Relaxed structures: CdTiNSb

In CdTiNSb, every Ti atom was replaced by Ge, Zr, Sn or Hf. Each began in the structure of CdTiNSb, and the atoms and the lattice relaxed within its symmetry.

CdGeNSb (P3m1), held on the lattice of CdTiNSb, relaxed in PBE (VASP):
{"group": "P3m1", "cell": {"a": 4.126, "c": 6.344}, "sites": [["Cd", "1c", "2/3", "1/3", 0.9357], ["Ge", "1a", 0, 0, 0.5772], ["N", "1a", 0, 0, 0.8666], ["Sb", "1c", "2/3", "1/3", 0.3806]]}
